Crystal record: KCu4In6 (P-6m2)

This crystal was derived from KAu4In6 (P-6m2) by replacing Au by Cu.

Method
r2SCAN: meta-GGA DFT (VASP), gave the structure
PBEsol: plane-wave DFT (VASP), relaxed for itself
PET-OMAD-S: machine-learned potential, relaxed for itself

Computing times, on virtual CPUs of a shared AMD EPYC server
Method | k-points | One run
r2SCAN (VASP) | 4×4×7 | not given
r2SCAN (GPAW) | 4×4×7 | 2.6 min on 8 CPUs
PBEsol (VASP) | 4×4×7 | not given
PET-OMAD-S | n/a | under 1 s on 1 CPU
One run is the wall time to compute the 11-atom cell from scratch, at fixed geometry with those k-points, plus any analysis of its bands, orbitals and charges, which differs between methods.

The density of states is a broadened average over interpolated bands, and can be 20% or more from the value at the Fermi level itself.

Structure
The crystal is hexagonal (P-6m2). Its primitive cell in POSCAR format:
KCu4In6
1.0
7.7766 0 0
-3.8883 6.7347 0
0 0 4.3601
K In Cu
1 6 4
Direct
0 0 0
0.9332 0.4666 0
0.1954 0.8046 0.5
0.5334 0.0668 0
0.5334 0.4666 0
0.1954 0.3908 0.5
0.6092 0.8046 0.5
0.4389 0.2195 0.5
0.7805 0.2195 0.5
0.7805 0.5611 0.5
0.3333 0.6667 0

Properties
Property | Method and value
Formation energy (eV/atom) | r2SCAN gives −0.052, PBEsol gives −0.019, PET-OMAD-S gives −0.021
Volume per atom (Å³) | r2SCAN gives 20.76, PBEsol gives 20.29, PET-OMAD-S gives 20.23
Bulk modulus (GPa) | PET-OMAD-S gives 56
Density of states within 0.4 eV of E_F (states/eV per atom) | r2SCAN gives 0.32, PBEsol gives 0.33
Highest phonon at Γ (cm⁻¹) | PET-OMAD-S gives 174

It has no band gap in r2SCAN. With 6×6×9 k-points in place of 4×4×7, r2SCAN gives a density of states within 0.4 eV of E_F of 0.29 states/eV per atom.

Stability
At 0 K, local-orbital LDA in the program SIESTA finds no imaginary vibration at the zone centre.